Relaxed structures: AgAlSnS4

In AgAlSnS4, every Ag atom was replaced by Li, Na, Cu or Au. Each began in the structure of AgAlSnS4, and the atoms and the lattice relaxed within its symmetry.

AgAlSnS4 (I-4), relaxed in HSE06 (our DFT code):
{"group": "I-4", "cell": {"a": 5.822, "c": 10.111}, "sites": [["Ag", "2a", 0, 0, 0], ["Al", "2d", 0, 0.5, 0.75], ["S", "8g", 0.2249, 0.2499, 0.6387], ["Sn", "2b", 0, 0, 0.5]]}

AgAlSnS4 (I-4), relaxed in optB86b-vdW (VASP):
{"group": "I-4", "cell": {"a": 5.686, "c": 10.202}, "sites": [["Ag", "2a", 0, 0, 0], ["Al", "2d", 0, 0.5, 0.75], ["S", "8g", 0.2406, 0.2439, 0.6435], ["Sn", "2b", 0, 0, 0.5]]}

AgAlSnS4 (I-4), relaxed in SCAN+rVV10 (VASP):
{"group": "I-4", "cell": {"a": 5.694, "c": 10.138}, "sites": [["Ag", "2a", 0, 0, 0], ["Al", "2d", 0, 0.5, 0.75], ["S", "8g", 0.2349, 0.2473, 0.6411], ["Sn", "2b", 0, 0, 0.5]]}

AgAlSnS4 (I-4), relaxed in r2SCAN+SOC (our DFT code):
{"group": "I-4", "cell": {"a": 5.784, "c": 10.11}, "sites": [["Ag", "2a", 0, 0, 0], ["Al", "2d", 0, 0.5, 0.75], ["S", "8g", 0.2294, 0.2492, 0.6397], ["Sn", "2b", 0, 0, 0.5]]}

AgAlSnS4 (I-4), relaxed in HISS (our DFT code):
{"group": "I-4", "cell": {"a": 5.808, "c": 10.031}, "sites": [["Ag", "2a", 0, 0, 0], ["Al", "2d", 0, 0.5, 0.75], ["S", "8g", 0.2228, 0.2494, 0.6383], ["Sn", "2b", 0, 0, 0.5]]}

LiAlSnS4 (I-4), relaxed in PBEsol (our DFT code):
{"group": "I-4", "cell": {"a": 5.633, "c": 10.031}, "sites": [["Al", "2d", 0, 0.5, 0.75], ["Li", "2a", 0, 0, 0], ["S", "8g", 0.2439, 0.2516, 0.6382], ["Sn", "2b", 0, 0, 0.5]]}

LiAlSnS4 (I-4), relaxed in r2SCAN (our DFT code):
{"group": "I-4", "cell": {"a": 5.691, "c": 10.108}, "sites": [["Al", "2d", 0, 0.5, 0.75], ["Li", "2a", 0, 0, 0], ["S", "8g", 0.2368, 0.2552, 0.6357], ["Sn", "2b", 0, 0, 0.5]]}

LiAlSnS4 (I-4), relaxed in r2SCAN+SOC (our DFT code):
{"group": "I-4", "cell": {"a": 5.69, "c": 10.107}, "sites": [["Al", "2d", 0, 0.5, 0.75], ["Li", "2a", 0, 0, 0], ["S", "8g", 0.2369, 0.2552, 0.6357], ["Sn", "2b", 0, 0, 0.5]]}

LiAlSnS4 (I-4), relaxed in HISS (our DFT code):
{"group": "I-4", "cell": {"a": 5.68, "c": 10.038}, "sites": [["Al", "2d", 0, 0.5, 0.75], ["Li", "2a", 0, 0, 0], ["S", "8g", 0.2333, 0.2554, 0.6344], ["Sn", "2b", 0, 0, 0.5]]}

NaAlSnS4 (I-4), relaxed in PBEsol (our DFT code):
{"group": "I-4", "cell": {"a": 6.296, "c": 8.915}, "sites": [["Al", "2d", 0, 0.5, 0.75], ["Na", "2a", 0, 0, 0], ["S", "8g", 0.2062, 0.2443, 0.6482], ["Sn", "2b", 0, 0, 0.5]]}

NaAlSnS4 (I-4), relaxed in r2SCAN (our DFT code):
{"group": "I-4", "cell": {"a": 6.307, "c": 9.112}, "sites": [["Al", "2d", 0, 0.5, 0.75], ["Na", "2a", 0, 0, 0], ["S", "8g", 0.2023, 0.2478, 0.6439], ["Sn", "2b", 0, 0, 0.5]]}

NaAlSnS4 (I-4), relaxed in r2SCAN+SOC (our DFT code):
{"group": "I-4", "cell": {"a": 6.305, "c": 9.113}, "sites": [["Al", "2d", 0, 0.5, 0.75], ["Na", "2a", 0, 0, 0], ["S", "8g", 0.2024, 0.2477, 0.6439], ["Sn", "2b", 0, 0, 0.5]]}

NaAlSnS4 (I-4), relaxed in HISS (our DFT code):
{"group": "I-4", "cell": {"a": 6.269, "c": 9.177}, "sites": [["Al", "2d", 0, 0.5, 0.75], ["Na", "2a", 0, 0, 0], ["S", "8g", 0.1988, 0.2477, 0.6421], ["Sn", "2b", 0, 0, 0.5]]}

CuAlSnS4 (I-4), relaxed in PBEsol (our DFT code):
{"group": "I-4", "cell": {"a": 5.374, "c": 10.297}, "sites": [["Al", "2d", 0, 0.5, 0.75], ["Cu", "2a", 0, 0, 0], ["S", "8g", 0.2338, 0.2423, 0.1351], ["Sn", "2b", 0, 0, 0.5]]}

CuAlSnS4 (I-4), relaxed in r2SCAN (our DFT code):
{"group": "I-4", "cell": {"a": 5.437, "c": 10.378}, "sites": [["Al", "2d", 0, 0.5, 0.75], ["Cu", "2a", 0, 0, 0], ["S", "8g", 0.2392, 0.7576, 0.8668], ["Sn", "2b", 0, 0, 0.5]]}

CuAlSnS4 (I-4), relaxed in r2SCAN+SOC (our DFT code):
{"group": "I-4", "cell": {"a": 5.436, "c": 10.377}, "sites": [["Al", "2d", 0, 0.5, 0.75], ["Cu", "2a", 0, 0, 0], ["S", "8g", 0.2392, 0.7576, 0.8668], ["Sn", "2b", 0, 0, 0.5]]}

CuAlSnS4 (I-4), relaxed in HISS (our DFT code):
{"group": "I-4", "cell": {"a": 5.45, "c": 10.327}, "sites": [["Al", "2d", 0, 0.5, 0.75], ["Cu", "2a", 0, 0, 0], ["S", "8g", 0.2423, 0.7498, 0.867], ["Sn", "2b", 0, 0, 0.5]]}

AuAlSnS4 (I-4), relaxed in PBEsol (our DFT code):
{"group": "I-4", "cell": {"a": 5.574, "c": 10.275}, "sites": [["Al", "2d", 0, 0.5, 0.75], ["Au", "2a", 0, 0, 0], ["S", "8g", 0.2454, 0.7525, 0.3583], ["Sn", "2b", 0, 0, 0.5]]}

AuAlSnS4 (I-4), relaxed in r2SCAN (our DFT code):
{"group": "I-4", "cell": {"a": 5.665, "c": 10.309}, "sites": [["Al", "2d", 0, 0.5, 0.75], ["Au", "2a", 0, 0, 0], ["S", "8g", 0.2374, 0.2489, 0.6395], ["Sn", "2b", 0, 0, 0.5]]}

AuAlSnS4 (I-4), relaxed in optB86b-vdW (VASP):
{"group": "I-4", "cell": {"a": 5.593, "c": 10.359}, "sites": [["Al", "2d", 0, 0.5, 0.75], ["Au", "2a", 0, 0, 0], ["S", "8g", 0.243, 0.7527, 0.3564], ["Sn", "2b", 0, 0, 0.5]]}

AuAlSnS4 (I-4), relaxed in SCAN+rVV10 (VASP):
{"group": "I-4", "cell": {"a": 5.564, "c": 10.321}, "sites": [["Al", "2d", 0, 0.5, 0.75], ["Au", "2a", 0, 0, 0], ["S", "8g", 0.2447, 0.2469, 0.6408], ["Sn", "2b", 0, 0, 0.5]]}

AuAlSnS4 (I-4), relaxed in r2SCAN+SOC (our DFT code):
{"group": "I-4", "cell": {"a": 5.647, "c": 10.328}, "sites": [["Al", "2d", 0, 0.5, 0.75], ["Au", "2a", 0, 0, 0], ["S", "8g", 0.2389, 0.2492, 0.6393], ["Sn", "2b", 0, 0, 0.5]]}

AuAlSnS4 (I-4), relaxed in HISS (our DFT code):
{"group": "I-4", "cell": {"a": 5.663, "c": 10.25}, "sites": [["Al", "2d", 0, 0.5, 0.75], ["Au", "2a", 0, 0, 0], ["S", "8g", 0.2321, 0.249, 0.6379], ["Sn", "2b", 0, 0, 0.5]]}

AuAlSnS4 (I-4), held on the lattice of AgAlSnS4, relaxed in HSE06 (our DFT code):
{"group": "I-4", "cell": {"a": 5.822, "c": 10.113}, "sites": [["Al", "2d", 0, 0.5, 0.75], ["Au", "2a", 0, 0, 0], ["S", "8g", 0.2282, 0.2538, 0.6367], ["Sn", "2b", 0, 0, 0.5]]}

AuAlSnS4 (I-4), held on the lattice of AgAlSnS4, relaxed in PBEsol (our DFT code):
{"group": "I-4", "cell": {"a": 5.656, "c": 10.149}, "sites": [["Al", "2d", 0, 0.5, 0.75], ["Au", "2a", 0, 0, 0], ["S", "8g", 0.244, 0.2486, 0.6406], ["Sn", "2b", 0, 0, 0.5]]}

AuAlSnS4 (I-4), held on the lattice of AgAlSnS4, relaxed in r2SCAN (our DFT code):
{"group": "I-4", "cell": {"a": 5.787, "c": 10.107}, "sites": [["Al", "2d", 0, 0.5, 0.75], ["Au", "2a", 0, 0, 0], ["S", "8g", 0.2326, 0.2528, 0.6382], ["Sn", "2b", 0, 0, 0.5]]}

AuAlSnS4 (I-4), held on the lattice of AgAlSnS4, relaxed in r2SCAN+SOC (our DFT code):
{"group": "I-4", "cell": {"a": 5.785, "c": 10.108}, "sites": [["Al", "2d", 0, 0.5, 0.75], ["Au", "2a", 0, 0, 0], ["S", "8g", 0.2333, 0.2537, 0.6377], ["Sn", "2b", 0, 0, 0.5]]}

AuAlSnS4 (I-4), held on the lattice of AgAlSnS4, relaxed in HISS (our DFT code):
{"group": "I-4", "cell": {"a": 5.809, "c": 10.029}, "sites": [["Al", "2d", 0, 0.5, 0.75], ["Au", "2a", 0, 0, 0], ["S", "8g", 0.2259, 0.2533, 0.6362], ["Sn", "2b", 0, 0, 0.5]]}
